Relaxed structures: K2Li2RhO4

The amount of Na in K2Li2RhO4 was varied, by putting it in place of one Li atom in cells of 36 and 18 atoms. In each cell the atoms and the lattice relaxed.

K2Li2RhO4 (C2/m), spin-polarized, relaxed in HSE06:
{"group": "C2/m", "cell": {"a": 11.674, "b": 3.217, "c": 6.016, "beta": 109.21}, "sites": [["K", "4i", 0.136, 0, 0.5501], ["Li", "4i", 0.1772, 0.5, 0.9908], ["O", "4i", 0.0142, 0.5, 0.7979], ["O", "4i", 0.1817, 0, 0.141], ["Rh", "2a", 0, 0, 0]]}

Na substituting for Li in K2Li2RhO4 (C2/m), 12.5% Na, spin-polarized, relaxed in r2SCAN:
36
Lattice="0 6.4989 0 2.0046 -3.2494 -5.6793 -11.9999 0 0.0606" pbc="T T T"
Li -0.146 -1.624 -5.666
Rh 1.913 0 -5.671
Li -0.146 1.624 -5.666
Rh 1.889 3.249 -5.654
Li -6.115 0 -5.588
Na -6.278 3.249 -5.596
Li -8.224 -1.614 -5.411
Li -8.224 1.614 -5.411
O -2.042 -1.626 -4.876
O -2.042 1.626 -4.876
O -8.051 0 -4.756
O -8.248 3.249 -4.687
O 1.358 -1.621 -4.511
O -4.483 0 -4.54
O 1.358 1.621 -4.511
O -4.396 3.249 -4.549
K -6.417 -1.61 -3.115
K -0.528 0 -3.115
K -6.417 1.61 -3.115
K -0.519 3.249 -3.115
K -3.415 1.621 -2.568
K -3.415 4.878 -2.568
K -9.494 0 -2.548
K -9.51 3.249 -2.374
O -5.324 0 -1.196
O -5.287 3.249 -1.157
O -11.511 1.608 -1.065
O -11.511 4.891 -1.065
O -7.675 1.747 -0.895
O -7.675 4.752 -0.895
O -1.961 0 -0.826
O -1.959 3.249 -0.821
Li -3.827 0 -0.053
Rh -5.896 1.636 -0.032
Li -3.795 3.249 -0.033
Rh -5.896 4.863 -0.032

Na substituting for Li in K2Li2RhO4 (C2/m), 12.5% Na, spin-polarized, relaxed in PBEsol:
36
Lattice="0 6.5002 0 1.9946 -3.2501 -5.6401 -11.9458 0 0.0581" pbc="T T T"
Li -0.144 -1.622 -5.626
Li -6.069 0 -5.572
Rh 1.91 0 -5.631
Li -0.144 1.622 -5.626
Rh 1.883 3.25 -5.616
Na -6.226 3.25 -5.547
Li -8.148 -1.616 -5.417
Li -8.148 1.616 -5.417
O -2.025 -1.618 -4.825
O -2.025 1.618 -4.825
O -8.042 0 -4.731
O -8.21 3.25 -4.668
O 1.368 -1.618 -4.482
O -4.446 0 -4.518
O 1.368 1.618 -4.482
O -4.356 3.25 -4.506
K -6.41 -1.609 -3.08
K -0.532 0 -3.093
K -6.41 1.609 -3.08
K -0.507 3.25 -3.098
K -9.449 0 -2.531
K -3.405 1.624 -2.543
K -3.405 4.876 -2.543
K -9.446 3.25 -2.374
O -5.329 0 -1.162
O -5.288 3.25 -1.161
O -11.474 1.612 -1.061
O -11.474 4.888 -1.061
O -7.669 1.748 -0.903
O -7.669 4.752 -0.903
O -1.958 0 -0.821
O -1.936 3.25 -0.824
Li -3.828 0 -0.013
Rh -5.873 1.634 -0.025
Li -3.799 3.25 -0.028
Rh -5.873 4.866 -0.025

Na substituting for Li in K2Li2RhO4 (C2/m), 12.5% Na, spin-polarized, relaxed in PBE0:
36
Lattice="0 6.4674 0 2.0496 -3.2337 -5.7233 -12.013 0 0.1516" pbc="T T T"
Li -0.135 -1.619 -5.659
Rh 1.954 0 -5.712
Li -0.135 1.619 -5.659
Rh 1.943 3.234 -5.702
Li -6.004 0 -5.588
Li -8.105 -1.6 -5.474
Li -8.105 1.6 -5.474
Na -6.224 3.234 -5.494
O -1.997 -1.614 -4.896
O -1.997 1.614 -4.896
O -8.135 0 -4.744
O -8.244 3.234 -4.706
O 1.406 -1.606 -4.559
O 1.406 1.606 -4.559
O -4.454 0 -4.516
O -4.324 3.234 -4.542
K -0.512 0 -3.147
K -0.515 3.234 -3.131
K -6.427 -1.581 -3.029
K -6.427 1.581 -3.029
K -3.404 1.606 -2.573
K -3.404 4.861 -2.573
K -9.46 0 -2.481
K -9.467 3.234 -2.345
O -5.333 0 -1.163
O -5.327 3.234 -1.1
O -11.528 1.615 -0.974
O -11.528 4.852 -0.974
O -1.908 0 -0.784
O -7.71 1.716 -0.816
O -1.909 3.234 -0.783
O -7.71 4.752 -0.816
Li -3.865 0 -0.023
Rh -5.91 1.626 0.021
Li -3.825 3.234 -0.007
Rh -5.91 4.842 0.021

Na substituting for Li in K2Li2RhO4 (C2/m), 25% Na, spin-polarized, relaxed in r2SCAN:
18
Lattice="-6.0526 -1.5794 0.0298 -0.0683 6.5687 0.0097 2.0621 -3.3129 -5.7211" pbc="T T T"
Li -1.9 -3.236 -5.688
Na -0.294 1.44 -5.658
Li -2.481 0.066 -5.189
O -2.025 -1.607 -4.9
O -2.259 1.771 -4.769
O 1.466 -1.596 -4.648
O 1.59 1.619 -4.574
K -0.42 3.302 -3.277
K -0.48 -0.024 -3.051
K -3.458 -1.677 -2.6
K -3.524 1.728 -2.452
O -5.429 -0.001 -1.152
O -1.68 3.144 -1.091
O -5.461 3.355 -1.139
O -1.881 0.075 -0.833
Rh -6.032 1.664 -0.062
Rh -0.032 0.049 -0.036
Li -2.196 1.732 -0.02

Na substituting for Li in K2Li2RhO4 (C2/m), 25% Na, spin-polarized, relaxed in PBEsol:
18
Lattice="-6.0545 -1.5848 0.0398 -0.0601 6.5584 -0.0537 2.0532 -3.2502 -5.6463" pbc="T T T"
Li -1.931 -3.185 -5.613
Na -0.296 1.529 -5.639
Li -2.432 0.109 -5.194
O -2.035 -1.565 -4.836
O -2.264 1.817 -4.741
O 1.472 -1.569 -4.594
O 1.595 1.636 -4.571
K -0.434 3.355 -3.259
K -0.486 0.027 -3.027
K -3.461 -1.65 -2.595
K -3.52 1.728 -2.443
O -5.483 3.369 -1.158
O -5.444 0.017 -1.146
O -1.687 3.133 -1.09
O -1.878 0.08 -0.87
Rh -6.035 1.658 -0.074
Rh -0.024 0.037 -0.028
Li -2.178 1.706 -0.037

Na substituting for Li in K2Li2RhO4 (C2/m), 25% Na, spin-polarized, relaxed in PBE0:
18
Lattice="-6.0769 -1.5666 0.0512 -0.074 6.5364 0.0108 2.0938 -3.2991 -5.7615" pbc="T T T"
Li -1.92 -3.22 -5.694
Na -0.298 1.436 -5.687
Li -2.479 0.068 -5.212
O -2.037 -1.598 -4.935
O -2.272 1.761 -4.79
O 1.497 -1.585 -4.696
O 1.608 1.608 -4.627
K -0.418 3.285 -3.284
K -0.473 -0.034 -3.059
K -3.464 -1.659 -2.626
K -3.518 1.715 -2.455
O -5.453 0.001 -1.127
O -1.654 3.144 -1.07
O -5.483 3.343 -1.116
O -1.837 0.074 -0.826
Rh -0.025 0.049 -0.04
Rh -6.06 1.661 -0.045
Li -2.193 1.721 -0.011

Na substituting for Li in K2Li2RhO4 (C2/m), 25% Na, spin-polarized, relaxed in HSE06:
18
Lattice="-6.0836 -1.5691 0.0527 -0.072 6.5382 0.014 2.0968 -3.302 -5.7645" pbc="T T T"
Li -1.93 -3.224 -5.691
Na -0.293 1.439 -5.686
Li -2.475 0.063 -5.219
O -2.039 -1.603 -4.933
O -2.271 1.756 -4.791
O 1.502 -1.59 -4.698
O 1.613 1.608 -4.629
K -0.416 3.282 -3.278
K -0.472 -0.037 -3.061
K -3.468 -1.659 -2.626
K -3.519 1.714 -2.455
O -5.46 0 -1.125
O -1.657 3.145 -1.065
O -5.49 3.339 -1.112
O -1.835 0.075 -0.829
Rh -0.025 0.047 -0.04
Rh -6.067 1.66 -0.041
Li -2.192 1.719 -0.009
